CaCdMg10 (P6/mmm)

CaCdMg10 was derived from CaCdZn10 (P6/mmm; itself made from CaZn5 by substitution) by replacing Zn by Mg.

Method
The geometry is from PBE (VASP, 520 eV cutoff) under symmetry constraints. Values from the machine-learned potential PET-OMAD-S follow a separate relaxation.

Computing times, on virtual CPUs of a shared server
Method | k-points | One run
PBE (VASP) | 7×7×4 | 2.3 min on 1 CPU
PET-OMAD-S | n/a | under 1 s on 1 CPU
One run is the wall time to compute the 12-atom cell from scratch, at fixed geometry with those k-points, plus any analysis of its bands, orbitals and charges, which differs between methods.

A machine-learned potential finds that this structure, once disturbed, distorts and gains at least 77 meV per atom. The density of states is a broadened average over interpolated bands, and can be 20% or more from the value at the Fermi level itself. In a related crystal, the density of states within 0.4 eV of E_F still moved on a denser k-mesh.

Properties
Method | Formation energy (eV/atom) | Volume per atom (Å³) | Bulk modulus (GPa) | Density of states within 0.4 eV of E_F (states/eV per atom)
PBE | 0.082 | 26.16 | n/a | 0.51
PET-OMAD-S | 0.091 | 25.42 | 30 | n/a

It has no band gap in PBE.

Stability
At 0 K, PET-OMAD-S finds it unstable, with imaginary vibration at the zone centre (down to 100i cm⁻¹). In PBE it is unstable against its elements.

Structure
The crystal is hexagonal (P6/mmm). Its primitive cell in extended XYZ format, in Å:
12
Lattice="2.9797 5.1611 0 2.9797 -5.1611 0 0 0 -10.2079" pbc="T T T"
Ca 0 0 -5.104
Mg 1.49 2.581 -2.553
Mg 2.98 0 -2.553
Mg 1.49 -2.581 -2.553
Mg 2.98 -1.72 0
Mg 2.98 1.72 0
Mg 1.49 2.581 -7.655
Mg 2.98 0 -7.655
Mg 1.49 -2.581 -7.655
Mg 2.98 -1.72 -5.104
Mg 2.98 1.72 -5.104
Cd 0 0 0